Relaxed structures: CuTaN2

Biaxial strain was applied to CuTaN2 in the (0001) plane. Positive strain is tensile. The atoms and the rest of the lattice relaxed, so that the only stress is the imposed one.

CuTaN2 (R-3m), unstable to distortion according to a learned potential, relaxed in r2SCAN (VASP):
{"group": "R-3m", "cell": {"a": 3.143, "c": 17.434}, "sites": [["Cu", "3a", 0, 0, 0], ["N", "6c", 0, 0, 0.1061], ["Ta", "3b", 0, 0, 0.5]]}

CuTaN2 (R-3m), unstable to distortion according to a learned potential, relaxed in PBEsol (GPAW):
{"group": "R-3m", "cell": {"a": 3.122, "c": 17.436}, "sites": [["Cu", "3a", 0, 0, 0], ["N", "6c", 0, 0, 0.1058], ["Ta", "3b", 0, 0, 0.5]]}

CuTaN2 (R-3m), unstable to distortion according to a learned potential, relaxed in LAK (VASP):
{"group": "R-3m", "cell": {"a": 3.17, "c": 17.656}, "sites": [["Cu", "3a", 0, 0, 0], ["N", "6c", 0, 0, 0.1069], ["Ta", "3b", 0, 0, 0.5]]}

CuTaN2 (R-3m), -2.4% biaxial strain in the (0001) plane, relaxed in r2SCAN (VASP):
{"group": "R-3m", "cell": {"a": 3.067, "c": 17.645}, "sites": [["Cu", "3a", 0, 0, 0], ["N", "6c", 0, 0, 0.105], ["Ta", "3b", 0, 0, 0.5]]}

CuTaN2 (R-3m), -2.4% biaxial strain in the (0001) plane, relaxed in PBEsol (GPAW):
{"group": "R-3m", "cell": {"a": 3.047, "c": 17.657}, "sites": [["Cu", "3a", 0, 0, 0], ["N", "6c", 0, 0, 0.1045], ["Ta", "3b", 0, 0, 0.5]]}

CuTaN2 (R-3m), -1.2% biaxial strain in the (0001) plane, relaxed in r2SCAN (VASP):
{"group": "R-3m", "cell": {"a": 3.105, "c": 17.54}, "sites": [["Cu", "3a", 0, 0, 0], ["N", "6c", 0, 0, 0.1055], ["Ta", "3b", 0, 0, 0.5]]}

CuTaN2 (R-3m), -1.2% biaxial strain in the (0001) plane, relaxed in PBEsol (GPAW):
{"group": "R-3m", "cell": {"a": 3.085, "c": 17.547}, "sites": [["Cu", "3a", 0, 0, 0], ["N", "6c", 0, 0, 0.1051], ["Ta", "3b", 0, 0, 0.5]]}

CuTaN2 (R-3m), +1.2% biaxial strain in the (0001) plane, relaxed in r2SCAN (VASP):
{"group": "R-3m", "cell": {"a": 3.18, "c": 17.327}, "sites": [["Cu", "3a", 0, 0, 0], ["N", "6c", 0, 0, 0.1067], ["Ta", "3b", 0, 0, 0.5]]}

CuTaN2 (R-3m), +1.2% biaxial strain in the (0001) plane, relaxed in PBEsol (GPAW):
{"group": "R-3m", "cell": {"a": 3.16, "c": 17.326}, "sites": [["Cu", "3a", 0, 0, 0], ["N", "6c", 0, 0, 0.1064], ["Ta", "3b", 0, 0, 0.5]]}

CuTaN2 (R-3m), +2.4% biaxial strain in the (0001) plane, relaxed in r2SCAN (VASP):
{"group": "R-3m", "cell": {"a": 3.218, "c": 17.22}, "sites": [["Cu", "3a", 0, 0, 0], ["N", "6c", 0, 0, 0.1073], ["Ta", "3b", 0, 0, 0.5]]}

CuTaN2 (R-3m), +2.4% biaxial strain in the (0001) plane, relaxed in PBEsol (GPAW):
{"group": "R-3m", "cell": {"a": 3.197, "c": 17.215}, "sites": [["Cu", "3a", 0, 0, 0], ["N", "6c", 0, 0, 0.107], ["Ta", "3b", 0, 0, 0.5]]}

CuTaN2 (R-3m), +2.4% biaxial strain in the (0001) plane, relaxed in LAK (VASP):
{"group": "R-3m", "cell": {"a": 3.246, "c": 17.455}, "sites": [["Cu", "3a", 0, 0, 0], ["N", "6c", 0, 0, 0.108], ["Ta", "3b", 0, 0, 0.5]]}

CuTaN2 (R-3m), +2.4% biaxial strain in the (0001) plane, other dimensions held, relaxed in r2SCAN (VASP):
{"group": "R-3m", "cell": {"a": 3.218, "c": 17.435}, "sites": [["Cu", "3a", 0, 0, 0], ["N", "6c", 0, 0, 0.1072], ["Ta", "3b", 0, 0, 0.5]]}

CuTaN2 (R-3m), +2.4% biaxial strain in the (0001) plane, other dimensions held, relaxed in PBEsol (GPAW):
{"group": "R-3m", "cell": {"a": 3.197, "c": 17.436}, "sites": [["Cu", "3a", 0, 0, 0], ["N", "6c", 0, 0, 0.1069], ["Ta", "3b", 0, 0, 0.5]]}
